Cs6ZnSnTe6 (Cm)

Cs6ZnSnTe6 was built from Cs6ZnSnS6 (Cm; itself made from Rb3InS3 by substitution) by replacing S by Te.

How was it computed?
The geometry is from PBEsol (VASP, 450 eV cutoff) under symmetry constraints. Single-point runs followed with the hybrid PBE0@PBE (GPAW). Values from the machine-learned potential PET-OMat-S+D3(BJ) follow a separate relaxation.

Computing times, on virtual CPUs of a shared server
Method | k-points | One run
PBEsol (VASP) | 4×4×3 | not given
r2SCAN (VASP) | 4×4×3 | not given
PBE0@PBE (GPAW) | 2×2×2 | 2.9 min on 6 CPUs
PET-OMat-S+D3(BJ) | n/a | under 1 s on 1 CPU
One run is the wall time to compute the 14-atom cell from scratch, at fixed geometry with those k-points, plus any analysis of its bands, orbitals and charges, which differs between methods.

Spin-orbit coupling is left out of the properties listed below, though the crystal holds Te.

Where are the atoms?
The crystal is monoclinic, Cm (No. 8), with a = 10.139 Å, b = 14.998 Å, c = 8.941 Å, β = 102.8°. Its sites are Te 4b (0.2968, 0.3530, 0.284), 2a (0.3919, 0, 0.159), 2a (0.6003, 0, 0.830), 4b (0.2066, 0.1470, 0.718); Zn 2a (0.3223, 0, 0.834); Sn 2a (0.6623, 0, 0.148); Cs 4b (0.4977, 0.2413, 0.991), 4b (0.0003, 0.3270, 0.508), 2a (0.9026, 0, 0.661), 2a (0.1176, 0, 0.365).

What is known of its stability?
At 0 K, PET-OMat-S+D3(BJ) finds no imaginary vibration in a supercell of 28 atoms.

What does the calculation predict?
Property | Method and value
Band gap (eV) | PBEsol gives 1.13, PBE0@PBE gives 2.65
Formation energy (eV/atom) | PBEsol gives −0.846, PET-OMat-S+D3(BJ) gives −0.848
Volume per atom (Å³) | PBEsol gives 47.36, PET-OMat-S+D3(BJ) gives 47.93
Bulk modulus (GPa) | PET-OMat-S+D3(BJ) gives 12

In PBEsol the gap is direct; the valence edge is mainly Te p; the conduction edge is mainly Te p and Sn s.